Orthorhombic Au5CuNi3 from first principles

Au5CuNi3 was derived from Au5Cu4 (I4/mmm) by replacing 75% of the Cu by Ni in an ordered pattern.

Method
The geometry is from PBEsol (VASP, 500 eV cutoff) under symmetry constraints. Single-point runs followed with r2SCAN (VASP). Values from the machine-learned potential SevenNet-0 follow a separate relaxation.

Computing times, on virtual CPUs of a shared Intel Xeon server
Method | k-points | One run
PBEsol (VASP) | 9×9×9 | 2.5 min on 6 CPUs
r2SCAN (VASP) | 9×9×9 | 13 min on 8 CPUs
SevenNet-0 | n/a | under 1 s on 1 CPU
One run is the wall time to compute the 9-atom cell from scratch, at fixed geometry with those k-points, plus any analysis of its bands, orbitals and charges, which differs between methods.

The properties listed below are for a state with no moment on Ni. The density of states is a broadened average over interpolated bands, and can be 20% or more from the value at the Fermi level itself.

Structure
data_Au5CuNi3
_symmetry_space_group_name_H-M 'Fmm2'
_symmetry_Int_Tables_number 42
_cell_length_a 3.596
_cell_length_b 11.926
_cell_length_c 11.931
_cell_angle_alpha 90
_cell_angle_beta 90
_cell_angle_gamma 90
loop_
_atom_site_label
_atom_site_fract_x
_atom_site_fract_y
_atom_site_fract_z
Cu1 0 0 0.6717
Ni1 0 0 0.3326
Ni2 0 0.1719 0.4987
Au1 0 0 0.9995
Au2 0 0.3389 0.3392
Au3 0 0.1612 0.1602

Stability
At 0 K, SevenNet-0 finds no imaginary vibration in a supercell of 72 atoms. In PBEsol it is unstable against its elements.

Properties
Property | PBEsol | SevenNet-0 | r2SCAN
Formation energy (eV/atom) | 0.055 | 0.077 | n/a
Volume per atom (Å³) | 14.21 | 15.09 | n/a
Bulk modulus (GPa) | n/a | 148 | n/a
Density of states within 0.4 eV of E_F (states/eV per atom) | 1.11 | n/a | 1.01

It has no band gap in PBEsol, and the states at the Fermi level are mainly Ni d.